Relaxed structures: WMoRu5Ag

In WMoRu5Ag, a fraction x of the Ag atoms was replaced by Ir. Every composition used one cell of 16 atoms with 2 of these sites, and the atoms and the lattice relaxed.

WMoRu5Ag (Amm2), relaxed in PBEsol:
{"group": "Amm2", "cell": {"a": 4.359, "b": 5.492, "c": 9.43}, "sites": [["Ag", "2a", 0, 0, 0.1654], ["Mo", "2a", 0, 0, 0.6637], ["Ru", "2b", 0.5, 0, 0.8329], ["Ru", "4d", 0, 0.2489, 0.4171], ["Ru", "4e", 0.5, 0.2498, 0.5808], ["W", "2b", 0.5, 0, 0.3422]]}

WMoRu5Ag (Amm2), relaxed in r2SCAN+D3(BJ)-ATM:
{"group": "Amm2", "cell": {"a": 4.369, "b": 5.517, "c": 9.451}, "sites": [["Ag", "2a", 0, 0, 0.1652], ["Mo", "2a", 0, 0, 0.6631], ["Ru", "2b", 0.5, 0, 0.8328], ["Ru", "4d", 0, 0.2484, 0.4169], ["Ru", "4e", 0.5, 0.2498, 0.081], ["W", "2b", 0.5, 0, 0.3433]]}

WMoRu5Ag (Amm2), relaxed in HSE06:
{"group": "Amm2", "cell": {"a": 4.351, "b": 5.517, "c": 9.396}, "sites": [["Ag", "2a", 0, 0, 0.1642], ["Mo", "2a", 0, 0, 0.6629], ["Ru", "2b", 0.5, 0, 0.8332], ["Ru", "4d", 0, 0.2468, 0.4172], ["Ru", "4e", 0.5, 0.2486, 0.5805], ["W", "2b", 0.5, 0, 0.3442]]}

WMoRu5Ag (Amm2), relaxed in HISS:
{"group": "Amm2", "cell": {"a": 4.335, "b": 5.507, "c": 9.353}, "sites": [["Ag", "2a", 0, 0, 0.1638], ["Mo", "2a", 0, 0, 0.6625], ["Ru", "2b", 0.5, 0, 0.8332], ["Ru", "4d", 0, 0.2458, 0.4173], ["Ru", "4e", 0.5, 0.2477, 0.5806], ["W", "2b", 0.5, 0, 0.3446]]}

W2Mo2Ru10AgIr (Imm2), relaxed in PBEsol:
{"group": "Imm2", "cell": {"a": 5.466, "b": 8.695, "c": 9.427}, "sites": [["Ag", "2b", 0, 0.5, 0.1654], ["Ir", "2a", 0, 0, 0.165], ["Mo", "2a", 0, 0, 0.6641], ["Mo", "2b", 0, 0.5, 0.6659], ["Ru", "4c", 0.2474, 0.5, 0.4195], ["Ru", "4c", 0.25, 0, 0.4164], ["Ru", "4d", 0, 0.2468, 0.8333], ["Ru", "8e", 0.2489, 0.2529, 0.5812], ["W", "4d", 0, 0.2425, 0.3382]]}

W2Mo2Ru10AgIr (Imm2), relaxed in r2SCAN+D3(BJ)-ATM:
{"group": "Imm2", "cell": {"a": 5.487, "b": 8.713, "c": 9.449}, "sites": [["Ag", "2b", 0, 0.5, 0.1653], ["Ir", "2a", 0, 0, 0.165], ["Mo", "2a", 0, 0, 0.6639], ["Mo", "2b", 0, 0.5, 0.6656], ["Ru", "4c", 0.2467, 0.5, 0.4194], ["Ru", "4c", 0.2497, 0, 0.4162], ["Ru", "4d", 0, 0.2466, 0.8332], ["Ru", "8e", 0.2489, 0.2529, 0.5813], ["W", "4d", 0, 0.242, 0.3387]]}

W2Mo2Ru10AgIr (Imm2), relaxed in HSE06:
{"group": "Imm2", "cell": {"a": 5.484, "b": 8.664, "c": 9.4}, "sites": [["Ag", "2b", 0, 0.5, 0.8357], ["Ir", "2a", 0, 0, 0.8353], ["Mo", "2a", 0, 0, 0.3355], ["Mo", "2b", 0, 0.5, 0.335], ["Ru", "4c", 0.2461, 0.5, 0.5814], ["Ru", "4c", 0.2474, 0, 0.5837], ["Ru", "4d", 0, 0.2477, 0.1665], ["Ru", "8e", 0.2481, 0.2525, 0.4183], ["W", "4d", 0, 0.2424, 0.661]]}

W2Mo2Ru10AgIr (Imm2), relaxed in HISS:
{"group": "Imm2", "cell": {"a": 5.472, "b": 8.632, "c": 9.359}, "sites": [["Ag", "2b", 0, 0.5, 0.164], ["Ir", "2a", 0, 0, 0.165], ["Mo", "2a", 0, 0, 0.6641], ["Mo", "2b", 0, 0.5, 0.6644], ["Ru", "4c", 0.2461, 0.5, 0.4183], ["Ru", "4c", 0.2463, 0, 0.4167], ["Ru", "4d", 0, 0.2485, 0.8333], ["Ru", "8e", 0.2478, 0.252, 0.5819], ["W", "4d", 0, 0.2426, 0.3391]]}

WMoRu5Ir (Amm2), relaxed in PBEsol:
{"group": "Amm2", "cell": {"a": 4.323, "b": 5.45, "c": 9.429}, "sites": [["Ir", "2a", 0, 0, 0.1658], ["Mo", "2a", 0, 0, 0.6661], ["Ru", "2b", 0.5, 0, 0.8329], ["Ru", "4d", 0, 0.2497, 0.418], ["Ru", "4e", 0.5, 0.2485, 0.5824], ["W", "2b", 0.5, 0, 0.3346]]}

WMoRu5Ir (Amm2), relaxed in HSE06:
{"group": "Amm2", "cell": {"a": 4.314, "b": 5.443, "c": 9.414}, "sites": [["Ir", "2a", 0, 0, 0.1659], ["Mo", "2a", 0, 0, 0.6652], ["Ru", "2b", 0.5, 0, 0.8326], ["Ru", "4d", 0, 0.2489, 0.4179], ["Ru", "4e", 0.5, 0.2481, 0.5826], ["W", "2b", 0.5, 0, 0.3354]]}

WMoRu5Ir (Amm2), relaxed in HISS:
{"group": "Amm2", "cell": {"a": 4.306, "b": 5.42, "c": 9.37}, "sites": [["Ir", "2a", 0, 0, 0.166], ["Mo", "2a", 0, 0, 0.6656], ["Ru", "2b", 0.5, 0, 0.8326], ["Ru", "4d", 0, 0.2496, 0.4174], ["Ru", "4e", 0.5, 0.2487, 0.5829], ["W", "2b", 0.5, 0, 0.3354]]}
